Monoclinic MgAgZn4Al6 from first principles

MgAgZn4Al6 was derived from MgZn2Ga3 (Cmmm) by replacing Ga by Al, then replacing 50% of the Mg by Ag in an ordered pattern.

How was it computed?
Structure relaxed by r2SCAN in our DFT code. Relaxed separately: the hybrid HSE06 (our DFT code) and PBEsol (our DFT code).

Computing times, on virtual CPUs of a shared AMD EPYC server
Method | k-points | One run
r2SCAN (our DFT code) | 8×8×7 | 2.2 min on 1 CPU
PBEsol (our DFT code) | 8×8×7 | 85 s on 1 CPU
revTPSS (VASP) | 8×8×7 | not given
HSE06 (our DFT code) | 8×8×7 | 58 s on 12 CPUs
One run is the wall time to compute the 12-atom cell from scratch, at fixed geometry with those k-points, plus any analysis of its bands, orbitals and charges, which differs between methods.

HSE06 tends to make a metal's bands too wide and its moments too large, so a GGA is often nearer to measurement. The density of states is a broadened average over interpolated bands, and can be 20% or more from the value at the Fermi level itself. The k-mesh alone changes the proportions of a cell here by 1.8%, so axial ratios and single lattice constants are uncertain by about that much.

Where are the atoms?
data_MgAgZn4Al6
_symmetry_space_group_name_H-M 'C2/m'
_symmetry_Int_Tables_number 12
_cell_length_a 7.993
_cell_length_b 8.018
_cell_length_c 6.35
_cell_angle_alpha 90
_cell_angle_beta 108.62
_cell_angle_gamma 90
loop_
_atom_site_label
_atom_site_fract_x
_atom_site_fract_y
_atom_site_fract_z
Ag1 0 0 0
Mg1 0 0.5 0
Zn1 0.1687 0 0.6592
Zn2 0.3375 0 0.3346
Al1 0.25 0.25 0
Al2 0.0844 0.2473 0.3387

What does the calculation predict?
Property | Method and value
Formation energy (eV/atom) | r2SCAN gives 0.042, HSE06 gives 0.032, PBEsol gives 0.016
Volume per atom (Å³) | r2SCAN gives 16.07, HSE06 gives 16.60, PBEsol gives 16.00
Bulk modulus (GPa) | HSE06 gives 75, PBEsol gives 81
Density of states within 0.4 eV of E_F (states/eV per atom) | r2SCAN gives 0.30, HSE06 gives 0.28, PBEsol gives 0.32

It has no band gap in r2SCAN. It has none in HSE06 either. VdW-DF2 in the program VASP disagrees on the volume per atom, giving 18.02 Å³.

What is known of its stability?
At 0 K, r2SCAN finds no imaginary vibration at the zone centre. In r2SCAN it is unstable against its elements.